Relaxed structures: Cs2PdTe2

In Cs2PdTe2, a fraction x of the Pd atoms was replaced by Pt. Every composition used one cell of 10 atoms with 2 of these sites, and the atoms and the lattice relaxed.

Cs2PdTe2 (C2/m), relaxed in r2SCAN (VASP):
{"group": "C2/m", "cell": {"a": 12.031, "b": 8.437, "c": 4.095, "beta": 109.78}, "sites": [["Cs", "4i", 0.1959, 0.5, 0.695], ["Pd", "2c", 0, 0, 0.5], ["Te", "4g", 0, 0.2045, 0]]}

Cs2PdTe2 (C2/m), relaxed in PBEsol (VASP):
{"group": "C2/m", "cell": {"a": 11.86, "b": 8.196, "c": 4.069, "beta": 110.04}, "sites": [["Cs", "4i", 0.1959, 0.5, 0.6957], ["Pd", "2c", 0, 0, 0.5], ["Te", "4g", 0, 0.2066, 0]]}

Cs2PdTe2 (started in C2/m), relaxed in TM (VASP):
{"group": "Immm", "cell": {"a": 4.063, "b": 8.281, "c": 11.145}, "sites": [["Cs", "4i", 0, 0, 0.3031], ["Pd", "2b", 0, 0.5, 0.5], ["Te", "4g", 0, 0.2067, 0]]}

Cs4PdPtTe4 (C2/m), relaxed in PBEsol (VASP):
{"group": "C2/m", "cell": {"a": 11.851, "b": 8.213, "c": 8.103, "beta": 109.9}, "sites": [["Cs", "4i", 0.1978, 0.5, 0.0999], ["Cs", "4i", 0.1979, 0.5, 0.5973], ["Pd", "2a", 0, 0, 0], ["Pt", "2c", 0, 0, 0.5], ["Te", "8j", 0.0004, 0.2072, 0.7502]]}

Cs4PdPtTe4 (C2/m), relaxed in TPSS (VASP):
{"group": "C2/m", "cell": {"a": 12.076, "b": 8.437, "c": 8.211, "beta": 109.82}, "sites": [["Cs", "4i", 0.1983, 0.5, 0.1], ["Cs", "4i", 0.1987, 0.5, 0.5979], ["Pd", "2a", 0, 0, 0], ["Pt", "2c", 0, 0, 0.5], ["Te", "8j", 0.0005, 0.2042, 0.7497]]}

Cs4PdPtTe4 (C2/m), relaxed in TM (VASP):
{"group": "C2/m", "cell": {"a": 11.859, "b": 8.286, "c": 8.09, "beta": 109.88}, "sites": [["Cs", "4i", 0.1984, 0.5, 0.1002], ["Cs", "4i", 0.1991, 0.5, 0.5981], ["Pd", "2a", 0, 0, 0], ["Pt", "2c", 0, 0, 0.5], ["Te", "8j", 0.0006, 0.2071, 0.7499]]}

Cs4PdPtTe4 (C2/m), relaxed in HSE06 (VASP):
{"group": "C2/m", "cell": {"a": 12.044, "b": 8.433, "c": 8.147, "beta": 109.76}, "sites": [["Cs", "4i", 0.1966, 0.5, 0.0994], ["Cs", "4i", 0.1971, 0.5, 0.5972], ["Pd", "2a", 0, 0, 0], ["Pt", "2c", 0, 0, 0.5], ["Te", "8j", 0.0005, 0.2029, 0.7496]]}

Cs4PdPtTe4 (C2/m), relaxed in BLYP (SIESTA):
{"group": "C2/m", "cell": {"a": 12.352, "b": 8.711, "c": 8.478, "beta": 109.93}, "sites": [["Cs", "4i", 0.2017, 0.5, 0.1019], ["Cs", "4i", 0.2018, 0.5, 0.5986], ["Pd", "2a", 0, 0, 0], ["Pt", "2c", 0, 0, 0.5], ["Te", "8j", 0.0005, 0.2071, 0.7491]]}

Cs2PtTe2 (C2/m), relaxed in r2SCAN (VASP):
{"group": "C2/m", "cell": {"a": 12.016, "b": 8.45, "c": 4.054, "beta": 109.44}, "sites": [["Cs", "4i", 0.1996, 0.5, 0.6973], ["Pt", "2c", 0, 0, 0.5], ["Te", "4g", 0, 0.2047, 0]]}

Cs2PtTe2 (C2/m), relaxed in PBEsol (VASP):
{"group": "C2/m", "cell": {"a": 11.847, "b": 8.217, "c": 4.037, "beta": 109.76}, "sites": [["Cs", "4i", 0.1998, 0.5, 0.6985], ["Pt", "2c", 0, 0, 0.5], ["Te", "4g", 0, 0.2078, 0]]}

Cs2PtTe2 (C2/m), relaxed in TM (VASP):
{"group": "C2/m", "cell": {"a": 11.834, "b": 8.282, "c": 4.03, "beta": 109.36}, "sites": [["Cs", "4i", 0.2006, 0.5, 0.6959], ["Pt", "2c", 0, 0, 0.5], ["Te", "4g", 0, 0.2076, 0]]}

Cs2PtTe2 (C2/m), relaxed in HSE06 (VASP):
{"group": "C2/m", "cell": {"a": 12.036, "b": 8.442, "c": 4.055, "beta": 109.58}, "sites": [["Cs", "4i", 0.1986, 0.5, 0.6976], ["Pt", "2c", 0, 0, 0.5], ["Te", "4g", 0, 0.2029, 0]]}

Cs2PtTe2 (C2/m), relaxed in BLYP (SIESTA):
{"group": "C2/m", "cell": {"a": 12.32, "b": 8.724, "c": 4.213, "beta": 109.65}, "sites": [["Cs", "4i", 0.2036, 0.5, 0.7006], ["Pt", "2c", 0, 0, 0.5], ["Te", "4g", 0, 0.207, 0]]}
